Tetragonal LiBSiS4 from first principles

LiBSiS4 was built from LiBSiO4 (I-4) by replacing O by S.

Method
The geometry is from PBEsol (VASP, 520 eV cutoff) under symmetry constraints. Single-point runs followed with the hybrid PBE0@PBE (GPAW). Values from the machine-learned potential SevenNet-l3i5 follow a separate relaxation.

Computing times, on virtual CPUs of a shared server
Method | k-points | One run
PBEsol (VASP) | 6×6×6 | not given
r2SCAN (VASP) | 6×6×6 | not given
PBE0@PBE (GPAW) | 4×4×4 | 3.5 min on 2 CPUs
SevenNet-l3i5 | n/a | under 1 s on 1 CPU
One run is the wall time to compute the 7-atom cell from scratch, at fixed geometry with those k-points, plus any analysis of its bands, orbitals and charges, which differs between methods.

The formation energy's elemental references include the S8 molecule.

Structure
data_LiBSiS4
_symmetry_space_group_name_H-M 'I-4'
_symmetry_Int_Tables_number 82
_cell_length_a 5.476
_cell_length_b 5.476
_cell_length_c 8.395
_cell_angle_alpha 90
_cell_angle_beta 90
_cell_angle_gamma 90
loop_
_atom_site_label
_atom_site_fract_x
_atom_site_fract_y
_atom_site_fract_z
Li1 0 0 0.5
B1 0 0.5 0.25
S1 0.2365 0.3032 0.3614
Si1 0 0 0

Li has 4 S at 2.41 Å; Si has 4 S at 2.14 Å; B has 4 S at 1.93 Å.

Properties
Band gap (eV): PBEsol gives 2.91, PBE0@PBE gives 4.66
Formation energy (eV/atom): PBEsol gives −0.768, SevenNet-l3i5 gives −0.718
Volume per atom (Å³): PBEsol gives 17.98, SevenNet-l3i5 gives 18.59
Bulk modulus (GPa): PBEsol gives 48, SevenNet-l3i5 gives 43
Harmonic-mean electron mass (m_e): PBEsol gives 0.495
Harmonic-mean hole mass (m_e): PBEsol gives 0.60

In PBEsol the gap is direct; the valence edge is mainly S p; the conduction edge is mainly Si p, S p and B p.

Stability
At 0 K, PBEsol finds no imaginary vibration at the zone centre.